Crystal record: Li3MnPt4Sn4 (P-43m)

This crystal was derived from MgPtSn (F-43m) by replacing Mg by Li, then replacing 25% of the Li by Mn in an ordered pattern.

Structure relaxed by r2SCAN in our DFT code. Relaxed separately: the hybrid HSE12s (our DFT code), PBEsol (our DFT code) and the machine-learned potential SevenNet-l3i5.

Computing times, on virtual CPUs of a shared AMD EPYC server
Method | k-points | One run
r2SCAN (our DFT code) | 6×6×6 | 2.1 min on 1 CPU
r2SCAN (VASP) | 6×6×6 | not given
PBEsol (our DFT code) | 6×6×6 | 65 s on 1 CPU
r2SCAN+rVV10 (our DFT code) | 6×6×6 | 73 s on 1 CPU
HSE12s (our DFT code) | 6×6×6 | 61 s on 16 CPUs
SevenNet-l3i5 | n/a | under 1 s on 1 CPU
PBEsol+DMFT (w2dynamics) | 6×6×6 | not given
One run is the wall time to compute the 12-atom cell from scratch, at fixed geometry with those k-points, plus any analysis of its bands, orbitals and charges, which differs between methods. DMFT's k-points and times are for primitive cells, which can have fewer atoms, and one run covers its bands and all the iterations of its loop.

r2SCAN tends to overstate a metal's moments. The formation energy's elemental references include antiferromagnetic fcc Mn. HSE12s tends to make a metal's bands too wide and its moments too large, so a GGA is often nearer to measurement. HSE12s is a refit of the screened hybrid HSE06, with more exact exchange of half the range. The density of states is a broadened average over interpolated bands, and can be 20% or more from the value at the Fermi level itself. Bulk Li3MnPt4Sn4 was computed with parallel spins. At its relaxed geometry under PBEsol, the lower of two antiparallel starts ends about 90 meV per magnetic atom lower, so the moment, gap and stability given are not the ground state's.

Property | r2SCAN | HSE12s | PBEsol | SevenNet-l3i5
Formation energy (eV/atom) | −0.581 | n/a | −0.465 | −0.534
Spin moment per atom (μB) | 0.33 | 0.35 | 0.30 | n/a
Volume per atom (Å³) | 19.66 | 19.75 | 19.29 | 19.97
Bulk modulus (GPa) | 92 | n/a | 94 | 84
Density of states within 0.4 eV of E_F (states/eV per atom) | 0.47 | 0.41 | 0.53 | n/a
Shear modulus (GPa) | 21 | n/a | 20 | 16

It has no band gap in r2SCAN. It has none in HSE12s either. Dynamical mean-field theory (PBEsol+DMFT in w2dynamics; U = 6 eV and J = 0.76 eV on Mn d) describes the paramagnet at 600 K. Such results depend on U and J. The paramagnet is a metal whose carriers scatter strongly off the large moments of Mn, so no mass enhancement is given. It has unscreened d moments of up to 3.8 μB.

At 0 K, PBEsol finds no imaginary vibration at the zone centre.

{"space_group": "P-43m (No. 215)", "abc_angstrom": [6.18, 6.18, 6.18], "angles": [90, 90, 90], "sites": [["Mn", "1a", 0, 0, 0], ["Li", "3c", 0, 0.5, 0.5], ["Sn", "1b", 0.5, 0.5, 0.5], ["Sn", "3d", 0, 0, 0.5], ["Pt", "4e", 0.2463, 0.2463, 0.2463]]}